Computed properties of WNbS2Se2 (P3m1)

WNbS2Se2 was derived from WMoS2Se2 (P3m1; itself made from MoS2 by substitution) by replacing Mo by Nb.

Method
Our DFT code relaxed the cell in PBE+D3(BJ), with our DFT code's soft PAW datasets, plane waves to 420 eV, Gaussian smearing of 0.1 eV.

Computing times, on virtual CPUs of a shared Intel Xeon (Granite Rapids) server
Method | k-points | One run
PBE+D3(BJ) (our DFT code) | 13×13×3 | 67 s on 1 CPU
TPSS (VASP) | 13×13×3 | not given
One run is the wall time to compute the 6-atom cell from scratch, at fixed geometry with those k-points, plus any analysis of its bands, orbitals and charges, which differs between methods.

The density of states is a broadened average over interpolated bands, and can be 20% or more from the value at the Fermi level itself. The formation energy's elemental references include the S8 molecule.

Structure
The crystal is trigonal (P3m1). Its primitive cell in fractional coordinates:
a, b, c = 3.288, 3.288, 12.348 Å; α, β, γ = 90°, 90°, 120°
S 0 0 0.6176
S 0.6667 0.3333 0.3858
Se 0 0 0.877
Se 0.6667 0.3333 0.1189
Nb 0 0 0.2609
W 0.6667 0.3333 0.7398

Properties
Property | PBE+D3(BJ)
Formation energy (eV/atom) | −0.869
Volume per atom (Å³) | 19.27
Density of states at E_F (states/eV per atom) | 0.49

It has no band gap in PBE+D3(BJ), and the states at the Fermi level are mainly Nb d. The tight-binding model GFN1-xTB disagrees on the density of states at E_F, giving 0.93 states/eV per atom.